Relaxed structures: BeCdSn2As4

In BeCdSn2As4, every As atom was replaced by Sb or Bi. Each began in the structure of BeCdSn2As4, and the atoms and the lattice relaxed within its symmetry.

BeCdSn2As4 (I-4), relaxed in r2SCAN+rVV10+SOC:
{"group": "I-4", "cell": {"a": 5.816, "c": 11.733}, "sites": [["As", "8g", 0.2239, 0.2248, 0.1146], ["Be", "2a", 0, 0, 0], ["Cd", "2d", 0, 0.5, 0.75], ["Sn", "2b", 0, 0, 0.5], ["Sn", "2c", 0, 0.5, 0.25]]}

BeCdSn2Sb4 (I-4), relaxed in PBEsol:
{"group": "I-4", "cell": {"a": 6.243, "c": 12.615}, "sites": [["Be", "2a", 0, 0, 0], ["Cd", "2d", 0, 0.5, 0.75], ["Sb", "8g", 0.2198, 0.7735, 0.884], ["Sn", "2b", 0, 0, 0.5], ["Sn", "2c", 0, 0.5, 0.25]]}

BeCdSn2Sb4 (I-4), relaxed in HSE06:
{"group": "I-4", "cell": {"a": 6.279, "c": 12.659}, "sites": [["Be", "2a", 0, 0, 0], ["Cd", "2d", 0, 0.5, 0.75], ["Sb", "8g", 0.2236, 0.7735, 0.8842], ["Sn", "2b", 0, 0, 0.5], ["Sn", "2c", 0, 0.5, 0.25]]}

BeCdSn2Bi4 (I-4), relaxed in PBEsol:
{"group": "I-4", "cell": {"a": 6.424, "c": 13.069}, "sites": [["Be", "2a", 0, 0, 0], ["Bi", "8g", 0.2179, 0.7733, 0.8839], ["Cd", "2d", 0, 0.5, 0.75], ["Sn", "2b", 0, 0, 0.5], ["Sn", "2c", 0, 0.5, 0.25]]}

BeCdSn2Bi4 (I-4), relaxed in r2SCAN+rVV10+SOC:
{"group": "I-4", "cell": {"a": 6.455, "c": 13.09}, "sites": [["Be", "2a", 0, 0, 0], ["Bi", "8g", 0.2181, 0.7738, 0.8841], ["Cd", "2d", 0, 0.5, 0.75], ["Sn", "2b", 0, 0, 0.5], ["Sn", "2c", 0, 0.5, 0.25]]}

BeCdSn2Bi4 (I-4), relaxed in HSE06:
{"group": "I-4", "cell": {"a": 6.46, "c": 13.093}, "sites": [["Be", "2a", 0, 0, 0], ["Bi", "8g", 0.2214, 0.773, 0.884], ["Cd", "2d", 0, 0.5, 0.75], ["Sn", "2b", 0, 0, 0.5], ["Sn", "2c", 0, 0.5, 0.25]]}
